Relaxed structures: Ag4SO

In Ag4SO, a fraction x of the Ag atoms was replaced by Cu. Every composition used one cell of 6 atoms with 4 of these sites, and the atoms and the lattice relaxed.

Cu4SO (P-43m), relaxed in PBE:
{"group": "P-43m", "cell": {"a": 4.613}, "sites": [["Cu", "4e", 0.2335, 0.2335, 0.2335], ["O", "1a", 0, 0, 0], ["S", "1b", 0.5, 0.5, 0.5]]}
